Relaxed structures: Sc2S3

In Sc2S3, every Sc atom was replaced by Ti, In or La. Each began in the structure of Sc2S3, and the atoms and the lattice relaxed within its symmetry.

Ti2S3 (C2/m), relaxed in r2SCAN (VASP):
{"group": "C2/m", "cell": {"a": 5.949, "b": 10.294, "c": 6.032, "beta": 109.12}, "sites": [["S", "4i", 0.2481, 0.5, 0.2456], ["S", "8j", 0.2497, 0.3326, 0.7437], ["Ti", "2a", 0, 0, 0], ["Ti", "2d", 0, 0.5, 0.5], ["Ti", "4g", 0, 0.3264, 0]]}

Ti2S3 (C2/m), relaxed in PBEsol (VASP):
{"group": "C2/m", "cell": {"a": 5.843, "b": 10.118, "c": 5.953, "beta": 109.04}, "sites": [["S", "4i", 0.2452, 0, 0.7482], ["S", "8j", 0.2496, 0.1694, 0.2607], ["Ti", "2a", 0, 0, 0], ["Ti", "2d", 0, 0.5, 0.5], ["Ti", "4g", 0, 0.3286, 0]]}

Ti2S3 (C2/m), held on the lattice of Sc2S3, spin-polarized, relaxed in r2SCAN (VASP):
{"group": "C2/m", "cell": {"a": 6.408, "b": 11.084, "c": 6.375, "beta": 109.56}, "sites": [["S", "4i", 0.2399, 0.5, 0.2457], ["S", "8j", 0.2471, 0.3414, 0.7742], ["Ti", "2a", 0, 0, 0], ["Ti", "2d", 0, 0.5, 0.5], ["Ti", "4g", 0, 0.3528, 0]]}

Ti2S3 (C2/m), held on the lattice of Sc2S3, spin-polarized, relaxed in PBEsol (VASP):
{"group": "C2/m", "cell": {"a": 6.317, "b": 10.932, "c": 6.291, "beta": 109.5}, "sites": [["S", "4i", 0.2278, 0.5, 0.2286], ["S", "8j", 0.2481, 0.3392, 0.7596], ["Ti", "2a", 0, 0, 0], ["Ti", "2d", 0, 0.5, 0.5], ["Ti", "4g", 0, 0.3228, 0]]}
